Relaxed structures: InGaN2

In InGaN2, a fraction x of the Ga atoms was replaced by Al. Every composition used one cell of 8 atoms with 2 of these sites, and the atoms and the lattice relaxed.

InGaN2 (Pmn21), relaxed in LDA (VASP):
{"group": "Pmn2_1", "cell": {"a": 3.314, "b": 5.832, "c": 5.366}, "sites": [["Ga", "2a", 0, 0.4202, 0.503], ["In", "2a", 0, 0.0944, 0.0026], ["N", "2a", 0, 0.1067, 0.607], ["N", "2a", 0, 0.4407, 0.1373]]}

InGaN2 (Pmn21), relaxed in PBEsol+D3 (GPAW):
{"group": "Pmn2_1", "cell": {"a": 3.347, "b": 5.872, "c": 5.431}, "sites": [["Ga", "2a", 0, 0.4198, 0.5028], ["In", "2a", 0, 0.0933, 0.0016], ["N", "2a", 0, 0.1022, 0.6099], ["N", "2a", 0, 0.4375, 0.1357]]}

In2AlGaN4 (Pm), relaxed in LDA (VASP):
{"group": "Pm", "cell": {"a": 5.315, "b": 3.293, "c": 5.813, "beta": 90.23}, "sites": [["Al", "1a", 0.4955, 0, 0.5807], ["Ga", "1b", 0.9972, 0.5, 0.4212], ["In", "1a", 0.9968, 0, 0.9028], ["In", "1b", 0.4959, 0.5, 0.0961], ["N", "1a", 0.3966, 0, 0.888], ["N", "1a", 0.8548, 0, 0.5574], ["N", "1b", 0.3677, 0.5, 0.4474], ["N", "1b", 0.8955, 0.5, 0.1064]]}

In2AlGaN4 (Pm), relaxed in PBEsol+D3 (GPAW):
{"group": "Pm", "cell": {"a": 5.362, "b": 3.314, "c": 5.838, "beta": 90.23}, "sites": [["Al", "1a", 0.4957, 0, 0.5813], ["Ga", "1b", 0.9977, 0.5, 0.4218], ["In", "1a", 0.998, 0, 0.9031], ["In", "1b", 0.4964, 0.5, 0.0952], ["N", "1a", 0.3951, 0, 0.8888], ["N", "1a", 0.8527, 0, 0.5605], ["N", "1b", 0.3711, 0.5, 0.447], ["N", "1b", 0.8932, 0.5, 0.1023]]}

InAlN2 (Pmn21), relaxed in LDA (VASP):
{"group": "Pmn2_1", "cell": {"a": 3.271, "b": 5.801, "c": 5.255}, "sites": [["Al", "2a", 0, 0.4201, 0.5045], ["In", "2a", 0, 0.0991, 0.0052], ["N", "2a", 0, 0.1115, 0.6002], ["N", "2a", 0, 0.4492, 0.1401]]}

InAlN2 (Pmn21), relaxed in PBEsol+D3 (GPAW):
{"group": "Pmn2_1", "cell": {"a": 3.281, "b": 5.816, "c": 5.281}, "sites": [["Al", "2a", 0, 0.4202, 0.5043], ["In", "2a", 0, 0.0991, 0.0046], ["N", "2a", 0, 0.1111, 0.6008], ["N", "2a", 0, 0.4489, 0.1403]]}
